Computed properties of Ba2CaGeTe4 (P2/m)

This crystal was derived from Ba2CaSnTe4 (P2/m) by replacing Sn by Ge.

How was it computed?
The geometry is from r2SCAN (our DFT code, 500 eV cutoff) under symmetry constraints. Single-point runs followed with the hybrid HSE06 (our DFT code). Values from PBEsol (our DFT code) follow a separate relaxation.

Computing times, on virtual CPUs of a shared AMD EPYC server
Method | k-points | One run
r2SCAN (our DFT code) | 3×6×3 | 90 s on 1 CPU
PBEsol (our DFT code) | 3×6×3 | 35 s on 1 CPU
rSCAN (VASP) | 3×6×3 | not given
MVS (VASP) | 3×6×3 | not given
ωB97X (VASP) | 2×3×2 | not given
HSE06 (our DFT code) | 2×3×2 | 77 s on 1 CPU
One run is the wall time to compute the 8-atom cell from scratch, at fixed geometry with those k-points, plus any analysis of its bands, orbitals and charges, which differs between methods.

Spin-orbit coupling is left out of the properties listed below, though the crystal holds Te.

Where are the atoms?
The crystal is monoclinic (P2/m). Its primitive cell in JSON:
{"lattice_angstrom": [[8.1575, 0.0, 0.0131], [0.0, 4.6792, 0.0], [-2.6979, 0.0, 7.6636]], "species": ["Ca", "Ge", "Te", "Te", "Te", "Te", "Ba", "Ba"], "fractional": [[0.5, 0.5, 0.0], [0.5, 0.0, 0.5], [0.2809, 0.0, 0.7539], [0.7191, 0.0, 0.2461], [0.2851, 0.5, 0.2677], [0.7149, 0.5, 0.7323], [0.0, 0.0, 0.0], [0.0, 0.5, 0.5]]}

What does the calculation predict?
Method | Band gap (eV) | Formation energy (eV/atom) | Volume per atom (Å³) | Bulk modulus (GPa)
r2SCAN | 1.95 | −1.456 | 36.59 | n/a
HSE06 | 2.27 | n/a | n/a | n/a
PBEsol | 1.37 | −1.260 | 34.86 | 38

In r2SCAN the gap is nearly direct; the valence edge is mainly Te p; the conduction edge is mainly Ba d. ωB97X typically makes a semiconductor's gap 4.2 eV too wide. The hybrid ωB97X in the program VASP disagrees on the band gap, giving 6.45 eV.

What is known of its stability?
At 0 K, r2SCAN finds it unstable, with imaginary vibration at the zone centre (down to 62i cm⁻¹).